Relaxed structures: Al2SeS

In Al2SeS, one S atom in 8 (site 1 of 2) was replaced by P, Cl or Br. All runs used one cell of 32 atoms, in which the atoms and the lattice relaxed.

P substituting for S (site 1 of 2) in Al2SeS (R3m), 1 in 8, spin-polarized, relaxed in PBE+D3(BJ) (VASP):
{"group": "R3m", "cell": {"a": 7.326, "c": 47.058}, "sites": [["Al", "3a", 0, 0, 0.0277], ["Al", "3a", 0, 0, 0.4721], ["Al", "3a", 0, 0, 0.5266], ["Al", "3a", 0, 0, 0.9732], ["Al", "9b", 0.0007, 0.5003, 0.9734], ["Al", "9b", 0.0009, 0.5004, 0.0279], ["Al", "9b", 0.0027, 0.5014, 0.5263], ["Al", "9b", 0.1671, 0.3342, 0.8047], ["P", "3a", 0, 0, 0.1174], ["S", "3a", 0, 0, 0.2139], ["S", "9b", 0.0003, 0.5001, 0.1178], ["S", "9b", 0.0004, 0.5002, 0.2149], ["Se", "3a", 0, 0, 0.6147], ["Se", "3a", 0, 0, 0.7197], ["Se", "9b", 0.0011, 0.5005, 0.7201], ["Se", "9b", 0.1668, 0.3335, 0.9477]]}

Cl substituting for S (site 1 of 2) in Al2SeS (R3m), 1 in 8, spin-polarized, relaxed in PBE+D3(BJ) (VASP):
{"group": "R3m", "cell": {"a": 7.277, "c": 48.042}, "sites": [["Al", "3a", 0, 0, 0.0271], ["Al", "3a", 0, 0, 0.4735], ["Al", "3a", 0, 0, 0.5271], ["Al", "3a", 0, 0, 0.9738], ["Al", "9b", 0.1669, 0.3339, 0.3604], ["Al", "9b", 0.1669, 0.3339, 0.307], ["Al", "9b", 0.168, 0.3359, 0.8062], ["Al", "9b", 0.1889, 0.3778, 0.8585], ["Cl", "3a", 0, 0, 0.8794], ["S", "3a", 0, 0, 0.7854], ["S", "9b", 0.1677, 0.3354, 0.1184], ["S", "9b", 0.169, 0.3379, 0.2164], ["Se", "3a", 0, 0, 0.2818], ["Se", "3a", 0, 0, 0.3855], ["Se", "9b", 0.0001, 0.5001, 0.3857], ["Se", "9b", 0.167, 0.3339, 0.6149]]}

Br substituting for S (site 1 of 2) in Al2SeS (R3m), 1 in 8, spin-polarized, relaxed in PBE+D3(BJ) (VASP):
{"group": "R3m", "cell": {"a": 7.297, "c": 48.135}, "sites": [["Al", "3a", 0, 0, 0.0272], ["Al", "3a", 0, 0, 0.4732], ["Al", "3a", 0, 0, 0.5267], ["Al", "3a", 0, 0, 0.974], ["Al", "9b", 0.0001, 0.5001, 0.0272], ["Al", "9b", 0.0004, 0.5002, 0.9739], ["Al", "9b", 0.1681, 0.3361, 0.8058], ["Al", "9b", 0.1919, 0.3837, 0.8579], ["Br", "3a", 0, 0, 0.8818], ["S", "3a", 0, 0, 0.7853], ["S", "9b", 0.1678, 0.3356, 0.1182], ["S", "9b", 0.1693, 0.3385, 0.216], ["Se", "3a", 0, 0, 0.2819], ["Se", "3a", 0, 0, 0.3856], ["Se", "9b", 0.0002, 0.5001, 0.3856], ["Se", "9b", 0.1667, 0.3334, 0.6154]]}
